Crystal record: BaSrMgO3 (Imm2)

This crystal was built from BaSrCuO3 (Imm2; itself made from Sr2CuO3 by substitution) by replacing Cu by Mg.

How was it computed?
The geometry is from PBEsol (VASP, 520 eV cutoff) under symmetry constraints. Values from the machine-learned potential CHGNet 0.3.0 follow a separate relaxation.

Computing times, on virtual CPUs of a shared server
Method | k-points | One run
PBEsol (VASP) | 10×10×10 | 2.5 min on 2 CPUs
CHGNet 0.3.0 | n/a | under 1 s on 1 CPU
One run is the wall time to compute the 6-atom cell from scratch, at fixed geometry with those k-points, plus any analysis of its bands, orbitals and charges, which differs between methods.

A machine-learned potential finds that this structure, once disturbed, distorts and gains at least 27 meV per atom.

Where are the atoms?
The crystal is orthorhombic (Imm2). Its primitive cell in POSCAR format:
BaSrMgO3
1.0
-3.6181 0 0
0 4.0632 0
1.809 -2.0316 -6.6535
O Mg Sr Ba
3 1 1 1
Direct
0.0053 0.0053 0.0106
0.8448 0.3448 0.6896
0.1523 0.6523 0.3045
0.0005 0.5005 0.001
0.6498 0.1498 0.2996
0.3473 0.8473 0.6946

Ba has 7 O at 2.60 to 2.77 Å; Sr has 7 O at 2.59 to 2.72 Å; Mg has 4 O at 2.02 to 2.07 Å.

What does the calculation predict?
Property | Method and value
Band gap (eV) | PBEsol gives 1.41
Formation energy (eV/atom) | PBEsol gives −2.533
Volume per atom (Å³) | PBEsol gives 16.30, CHGNet 0.3.0 gives 16.89
Harmonic-mean electron mass (m_e) | PBEsol gives 0.357
Harmonic-mean hole mass (m_e) | PBEsol gives 1.06

In PBEsol the gap is indirect; the valence edge is mainly O p.

What is known of its stability?
At 0 K, CHGNet 0.3.0 finds it unstable, with imaginary vibration at the zone centre (down to 112i cm⁻¹).